Relaxed structures: GaAlO3

In GaAlO3, one Al atom in 8 (site 2 of 2) was replaced by Si or Zn. All runs used one cell of 40 atoms, in which the atoms and the lattice relaxed.

Si substituting for Al (site 2 of 2) in GaAlO3 (R3), 1 in 8, relaxed in PBEsol (VASP):
{"group": "R3", "cell": {"a": 9.846, "c": 13.917}, "sites": [["Al", "3a", 0, 0, 0.006], ["Al", "9b", 0.0003, 0.5008, 0.006], ["Al", "9b", 0.1657, 0.3338, 0.025], ["Ga", "3a", 0, 0, 0.2886], ["Ga", "3a", 0, 0, 0.4902], ["Ga", "9b", 0.0029, 0.5033, 0.4953], ["Ga", "9b", 0.1679, 0.8311, 0.6283], ["O", "9b", 0.0005, 0.1616, 0.742], ["O", "9b", 0.0046, 0.676, 0.7418], ["O", "9b", 0.0064, 0.1658, 0.4101], ["O", "9b", 0.0209, 0.3482, 0.9293], ["O", "9b", 0.0249, 0.8499, 0.929], ["O", "9b", 0.1506, 0.6747, 0.9287], ["O", "9b", 0.1513, 0.1397, 0.5986], ["O", "9b", 0.1713, 0.492, 0.7419], ["Si", "3a", 0, 0, 0.687]]}

Zn substituting for Al (site 2 of 2) in GaAlO3 (R3), 1 in 8, relaxed in PBEsol (VASP):
{"group": "R3", "cell": {"a": 9.848, "c": 13.744}, "sites": [["Al", "3a", 0, 0, 0.0049], ["Al", "9b", 0.1665, 0.3363, 0.0243], ["Al", "9b", 0.1687, 0.8301, 0.3347], ["Ga", "3a", 0, 0, 0.3078], ["Ga", "3a", 0, 0, 0.5083], ["Ga", "9b", 0.0074, 0.5051, 0.2936], ["Ga", "9b", 0.1721, 0.349, 0.8271], ["O", "9b", 0.0024, 0.6557, 0.4034], ["O", "9b", 0.0091, 0.1627, 0.4076], ["O", "9b", 0.0093, 0.1907, 0.7408], ["O", "9b", 0.0149, 0.8478, 0.9196], ["O", "9b", 0.0225, 0.3457, 0.9274], ["O", "9b", 0.1566, 0.6776, 0.9278], ["O", "9b", 0.1629, 0.0014, 0.0746], ["O", "9b", 0.1763, 0.1563, 0.5813], ["Zn", "3a", 0, 0, 0.7926]]}
